CoS2O5 (C2/c)

The starting structure is that of MnSe2O5 (C2/c), with Mn replaced by Co, and Se replaced by S.

Method
VASP relaxed the atoms and the lattice in PBE+U, with PBE PAW potentials (O, S, Co), a 520 eV cutoff, Gaussian smearing of 0.05 eV, U = 3.32 eV on Co d and 4×4×4 k-points along the computed cell's own vectors. r2SCAN was run once at that geometry, with no U, from the same starting spins. The spins are collinear and spin–orbit coupling is left out, so no moment has an orbital part. An atom's moment is the part within a sphere round it, so the atoms' moments needn't add up to the cell's. In a test, such moments on V to Ni lay typically 0.2 to 0.4 μB from measured ordered moments. In a test, a search of spin orders like the one below ended with antiparallel spins for three in four known antiferromagnets, and with parallel ones for seven in eight ferromagnets.

Computing times, on virtual CPUs of a shared Intel Xeon server
Method | k-points | Work | Runs | Total CPU time
PBE+U (VASP) | 4×4×4 | 1 cell of 16 atoms, relaxed | 8 | 91 min
r2SCAN (VASP) | 4×4×4 | 1 cell of 16 atoms, fixed geometry | 1 | 94 min
A total includes any relaxation, mostly from another method's geometry, and further runs for band edges, spin states, other properties or references, whose cells and meshes can differ.

The PBE+U formation energy is against the pure elements, each relaxed by the same method but with no U on Co. It includes the fitted corrections of Wang et al. (2021) that the Materials Project uses: −0.687 eV for each O and −1.638 eV for each Co. In a test on known compounds, such values lay typically 0.05 eV per atom from measured enthalpies, and over 0.18 in one case of ten. It doesn't show whether the crystal is stable against other compounds.

Structure
The crystal is monoclinic (C2/c). Its 16-atom cell in extended XYZ format, in Å:
16
Lattice="3.8279 -5.1842 -0.0953 3.8279 5.1842 -0.0953 -2.6936 0 5.4628" pbc="T T T"
O 1.808 -0.829 4.002
O 3.154 0.829 1.27
O 0.341 -2.924 4.092
O 3.275 -2.924 3.911
O 4.622 2.924 1.18
O 1.687 2.924 1.361
O 0.74 0.732 0.81
O 5.569 0.732 1.731
O 4.222 -0.732 4.462
O -0.607 -0.732 3.541
S 0.319 -1.487 4.516
S 3.296 -1.487 3.488
S 4.643 1.487 0.757
S 1.666 1.487 1.784
Co 1.808 -4.385 4.002
Co 3.154 4.385 1.27

Spin moments in μB, in the same order of atoms:
PBE+U: 0.00 0.00 0.02 0.02 −0.02 −0.02 0.00 0.00 0.00 0.00 0.00 0.00 0.00 0.00 2.76 −2.76
r2SCAN: 0.00 0.00 0.03 0.03 −0.03 −0.03 −0.01 −0.01 0.01 0.01 0.00 0.00 0.00 0.00 2.73 −2.73

Results
Property | Method and value
Net spin moment of the 16-atom cell | PBE+U gives 0.00 μB, r2SCAN gives 0.00 μB
Formation energy | PBE+U gives −1.498 eV/atom
Volume | PBE+U gives 13.38 Å³ per atom

In PBE+U the state given has antiparallel spins that cancel, and a gap at the computed k-points. Its spins started with sizes of 4 μB on Co. The crystal was first relaxed from a start with parallel spins, and one other pattern of signs was then tried at that geometry. That lay 82 meV per atom of Co below the first state, so it was relaxed in its turn and is the one given. The first had parallel spins, with a net moment of 6.00 μB for this cell. An order that wasn't tried may lie lower. The relaxation kept the symmetry of the atoms and their starting spins. Any distortions of under 0.02 Å were then averaged out.